Triclinic WZrS4 from first principles

WZrS4 was built from WSnS4 (I-4; itself made from SnS2 by substitution) by replacing Sn by Zr, then rearranging the Zr and W atoms into a pattern of space group P1.

Method
Structure relaxed by PBE in the program VASP. Also run on that structure: the hybrid HSEsol (VASP).

Computing times, on virtual CPUs of a shared server
Method | k-points | One run
PBE (VASP) | 3×3×3 | 4.5 min on 8 CPUs
MS2 (VASP) | 3×3×3 | 4.1 min on 16 CPUs
HSEsol (VASP) | 2×2×2 | 8.9 min on 16 CPUs
One run is the wall time to compute the 24-atom cell from scratch, at fixed geometry with those k-points, plus any analysis of its bands, orbitals and charges, which differs between methods.

Spin-orbit coupling is left out of the properties listed below, though the crystal holds W. The formation energy's elemental references include the S8 molecule.

Structure
The crystal is triclinic (P1). Its primitive cell in extended XYZ format, in Å:
24
Lattice="5.7581 -5.7393 -0.1778 5.7446 5.7274 -0.0254 -5.9314 0.1476 10.3023" pbc="T T T"
S 0.939 1.673 6.284
S 4.604 -1.051 1.12
S 1.382 -4.102 6.07
S 4.501 4.298 1.315
S -1.621 1.764 8.995
S 1.487 -1.045 3.685
S 4.109 1.608 8.77
S 7.326 -1.596 4.021
S 1.37 1.674 1.28
S -1.571 -1.609 6.494
S 7.229 1.559 1.079
S 3.629 -1.193 6.126
S 3.992 -4.04 3.562
S 1.348 4.665 8.889
S 4.171 1.477 3.859
S 1.191 -0.528 8.704
Zr 5.806 -2.673 2.552
Zr -2.86 0.173 7.573
Zr 5.887 2.885 2.737
Zr 5.79 -5.627 -0.167
W 2.765 0.634 7.184
W 2.913 2.528 5.412
W -0.119 0.495 10.124
W 2.605 -2.732 4.765

Properties
Method | Band gap (eV) | Formation energy (eV/atom) | Volume per atom (Å³)
PBE | 0.08 | −0.647 | 28.02
HSEsol | 0.30 | n/a | n/a

The tight-binding model GFN1-xTB has no result, as its relaxation didn't settle in 90 steps. The machine-learned potential MACE-MPA-0 has no result, as it relaxes the crystal to another structure.

Stability
In PBE another ordering, of space group C2, lies 9 meV/atom lower.